Relaxed structures: InAs

One point defect at a time was put into InAs: In vacancy; As-on-In antisite; In interstitial. The perfect cell has 36 atoms. Its lattice was held, and the atoms relaxed.

A neutral As-on-In antisite in InAs (P3m1), 36-atom cell, spin-polarized, relaxed in PBEsol (VASP):
{"group": "R3m", "cell": {"a": 12.893, "c": 21.187}, "sites": [["As", "3a", 0, 0, 0.2645], ["As", "3a", 0, 0, 0.5994], ["As", "3a", 0, 0, 0.7225], ["As", "3a", 0, 0, 0.9299], ["As", "9b", 0.2211, 0.1106, 0.7622], ["As", "9b", 0.2214, 0.1107, 0.0973], ["As", "9b", 0.2214, 0.1107, 0.4318], ["As", "18c", 0.0005, 0.3325, 0.9303], ["In", "3a", 0, 0, 0.0546], ["In", "3a", 0, 0, 0.3891], ["In", "9b", 0.2215, 0.1107, 0.222], ["In", "9b", 0.2216, 0.4433, 0.2237], ["In", "9b", 0.2217, 0.1108, 0.8877], ["In", "18c", 0.0006, 0.3323, 0.0552]]}
